Relaxed structures: HfZrC2

Biaxial strain was applied to HfZrC2 in the (0001) plane. Positive strain is tensile. Indices refer to the conventional cell of the ordered crystal (R-3m). On the cubic axes of the simpler crystal in which Zr and Hf aren't told apart, (0001) is of the type {111}. The atoms and the rest of the lattice relaxed, so that the only stress is the imposed one.

HfZrC2 (R-3m), relaxed in PBE:
{"group": "R-3m", "cell": {"a": 3.309, "c": 32.425}, "sites": [["C", "3a", 0, 0, 0], ["C", "3b", 0, 0, 0.5], ["C", "6c", 0, 0, 0.251], ["Hf", "6c", 0, 0, 0.3746], ["Zr", "6c", 0, 0, 0.1246]]}

HfZrC2 (R-3m), +1% biaxial strain in the (0001) plane, relaxed in PBE:
{"group": "R-3m", "cell": {"a": 3.342, "c": 32.252}, "sites": [["C", "3a", 0, 0, 0], ["C", "3b", 0, 0, 0.5], ["C", "6c", 0, 0, 0.251], ["Hf", "6c", 0, 0, 0.3746], ["Zr", "6c", 0, 0, 0.1246]]}

HfZrC2 (R-3m), +2% biaxial strain in the (0001) plane, relaxed in PBE:
{"group": "R-3m", "cell": {"a": 3.375, "c": 32.078}, "sites": [["C", "3a", 0, 0, 0], ["C", "3b", 0, 0, 0.5], ["C", "6c", 0, 0, 0.251], ["Hf", "6c", 0, 0, 0.3746], ["Zr", "6c", 0, 0, 0.1246]]}

HfZrC2 (R-3m), +3% biaxial strain in the (0001) plane, relaxed in PBE:
{"group": "R-3m", "cell": {"a": 3.409, "c": 31.902}, "sites": [["C", "3a", 0, 0, 0], ["C", "3b", 0, 0, 0.5], ["C", "6c", 0, 0, 0.251], ["Hf", "6c", 0, 0, 0.3746], ["Zr", "6c", 0, 0, 0.1246]]}

HfZrC2 (R-3m), +3% biaxial strain in the (0001) plane, other dimensions held, relaxed in PBE:
{"group": "R-3m", "cell": {"a": 3.409, "c": 32.425}, "sites": [["C", "3a", 0, 0, 0], ["C", "3b", 0, 0, 0.5], ["C", "6c", 0, 0, 0.251], ["Hf", "6c", 0, 0, 0.3746], ["Zr", "6c", 0, 0, 0.1246]]}
